Crystal record: Mg5RhCu (P4/mmm)

This crystal was modelled from Mg5RhAg (P4/mmm) by replacing Ag by Cu.

We optimised the atoms and lattice with plane-wave r2SCAN in our DFT code, keeping the symmetry. For comparison we relaxed it with the hybrid HSE06 (our DFT code), PBEsol (our DFT code) and the machine-learned potential PET-OMAD-S.

Computing times, on virtual CPUs of a shared AMD EPYC server
Method | k-points | One run
r2SCAN (our DFT code) | 9×9×6 | 45 s on 1 CPU
r2SCAN (VASP) | 9×9×6 | not given
PBEsol (our DFT code) | 9×9×6 | 28 s on 1 CPU
r2SCAN+SOC (our DFT code) | 9×9×6 | 54 s on 2 CPUs
TM (VASP) | 9×9×6 | not given
HSE06 (our DFT code) | 7×7×5 | 53 s on 4 CPUs
PET-OMAD-S | n/a | under 1 s on 1 CPU
One run is the wall time to compute the 7-atom cell from scratch, at fixed geometry with those k-points, plus any analysis of its bands, orbitals and charges, which differs between methods.

A machine-learned potential finds that this structure, once disturbed, distorts and gains at least 9 meV per atom. r2SCAN: This metal's shear constants change too much with the k-mesh or smearing to give. HSE06 tends to make a metal's bands too wide and its moments too large, so a GGA is often nearer to measurement. The density of states is a broadened average over interpolated bands, and can be 20% or more from the value at the Fermi level itself.

{"space_group": "P4/mmm (No. 123)", "abc_angstrom": [4.532, 4.532, 6.439], "angles": [90, 90, 90], "sites": [["Mg", "1a", 0, 0, 0], ["Mg", "4i", 0, 0.5, 0.2795], ["Rh", "1b", 0, 0, 0.5], ["Cu", "1c", 0.5, 0.5, 0]]}

Formation energy (eV/atom): r2SCAN gives −0.132, HSE06 gives −0.194, PBEsol gives −0.106, PET-OMAD-S gives −0.113
Volume per atom (Å³): r2SCAN gives 18.89, HSE06 gives 19.15, PBEsol gives 18.74, PET-OMAD-S gives 18.72
Bulk modulus (GPa): r2SCAN gives 61, HSE06 gives 57, PBEsol gives 60, PET-OMAD-S gives 58
Density of states at E_F (states/eV per atom): r2SCAN gives 0.38, HSE06 gives 0.32, PBEsol gives 0.40
Shear modulus (GPa): HSE06 gives 25, PBEsol gives 27, PET-OMAD-S gives 27
Debye temperature from elasticity (K): HSE06 gives 332, PBEsol gives 340, PET-OMAD-S gives 338
Highest phonon at Γ (cm⁻¹): HSE06 gives 311, PBEsol gives 321, PET-OMAD-S gives 316

It has no band gap in r2SCAN. It has none in HSE06 either.

At 0 K, PBEsol finds no imaginary vibration at the zone centre.